Crystal record: Al3InB2N6 (P1)

This crystal was built from AlN (P63mc) by replacing 50% of the Al by In in an ordered pattern, then replacing 66.7% of the In by B in an ordered pattern.

How was it computed?
VASP relaxed the cell in PBEsol, with PBE PAW potentials (B, N, Al, In_d), a 520 eV cutoff, Gaussian smearing of 0.02 eV. A copy was also relaxed with the machine-learned potential PET-OMat-S.

Computing times, on virtual CPUs of a shared server
Method | k-points | One run
PBEsol (VASP) | 5×5×5 | 1.8 min on 1 CPU
PET-OMat-S | n/a | under 1 s on 1 CPU
One run is the wall time to compute the 12-atom cell from scratch, at fixed geometry with those k-points, plus any analysis of its bands, orbitals and charges, which differs between methods.

What does the calculation predict?
Property | PBEsol | PET-OMat-S
Band gap (eV) | 3.14 | n/a
Formation energy (eV/atom) | −1.037 | −0.947
Volume per atom (Å³) | 9.34 | 9.52
Mean static permittivity | 10.5 | n/a
Bulk modulus (GPa) | 232 | 216

In PBEsol the gap is indirect; the valence edge is mainly N p; the conduction edge is mainly N s, N p and In s.

What is known of its stability?
At 0 K, PBEsol finds no imaginary vibration at the zone centre. Its PBEsol energy of mixing from AlInN2 and AlBN2 in the Cm structure is +47 meV/atom.

Where are the atoms?
The crystal is triclinic (P1). Its primitive cell in POSCAR format:
Al3InB2N6
1.0
-0.005 -0.0009 4.7612
0.0143 5.2159 -0.001
-4.5214 -2.6203 0.0052
N B In Al
6 2 1 3
Direct
0.8419 0.0418 0.7059
0.942 0.3313 0.2926
0.8947 0.6248 0.9961
0.3379 0.2983 0.9252
0.3925 0.7438 0.7118
0.3929 0.9608 0.3715
0.492 0.013 0.6797
0.002 0.321 0.9758
0.489 0.3323 0.3212
0.4995 0.6542 0.9994
0.9976 0.6876 0.677
0.998 0.9911 0.344